Computed properties of RhPt2Si (C2/m)

The starting structure is a calculated one, made by putting other elements into a structure from the Materials Project or the Crystallography Open Database and relaxing it with the learned potential PET-OMat.

Structure relaxed by PBEsol in our DFT code. Relaxed separately: the machine-learned potential MACE-MPA-0.

Computing times, on virtual CPUs of a shared AMD EPYC server
Method | k-points | One run
PBEsol (our DFT code) | 9×9×10 | 2 min on 1 CPU
r2SCAN-L (VASP) | 9×9×10 | not given
r2SCAN (our DFT code) | 9×9×10 | 71 s on 2 CPUs
HSE06 (our DFT code) | 7×7×8 | 78 s on 8 CPUs
MACE-MPA-0 | n/a | under 1 s on 1 CPU
One run is the wall time to compute the 8-atom cell from scratch, at fixed geometry with those k-points, plus any analysis of its bands, orbitals and charges, which differs between methods.

The resistivity is only the part that phonons cause in a perfect, ordered crystal, by the Boltzmann equation with harmonic phonons and no thermal expansion. In tests, half of 74 compounds measured 1.1 to 2 times r2SCAN's value, or 1.2 to 2.1 times PBEsol's, in part from their defects. A quarter measured more, carbides often several times as much, and a few about a third less than was computed. Spin-orbit coupling is left out, and can matter with Pt: in tests with Ta, W, Re, Ir and Pt, leaving it out put the resistivity 4 to 36% low. The mean over directions is the inverse of the mean conductivity, and is near a polycrystal's value.

Property | Method and value
Formation energy (eV/atom) | PBEsol gives −0.582, MACE-MPA-0 gives −0.535
Volume per atom (Å³) | PBEsol gives 14.03, MACE-MPA-0 gives 14.51
Resistivity from phonons at 300 K (mean over directions), in μΩ cm | PBEsol gives 38.5
Bulk modulus (GPa) | PBEsol gives 247, MACE-MPA-0 gives 215

It has no band gap in PBEsol, and the states at the Fermi level are mainly Pt d and Rh d. It has none in HSE06 either.

At 0 K, PBEsol finds no imaginary vibration in a supercell of 64 atoms.

The crystal is monoclinic (C2/m). Its primitive cell in fractional coordinates:
a, b, c = 5.409, 5.409, 5.389 Å; α, β, γ = 120.2°, 120.2°, 88.41°
Si 0.2334 0.2334 0.4616
Si 0.7666 0.7666 0.5384
Rh 0.6837 0.3163 0.5
Rh 0.3163 0.6837 0.5
Pt 0.7616 0.2384 0
Pt 0.2384 0.7616 0
Pt 0.2019 0.2019 0.8715
Pt 0.7981 0.7981 0.1285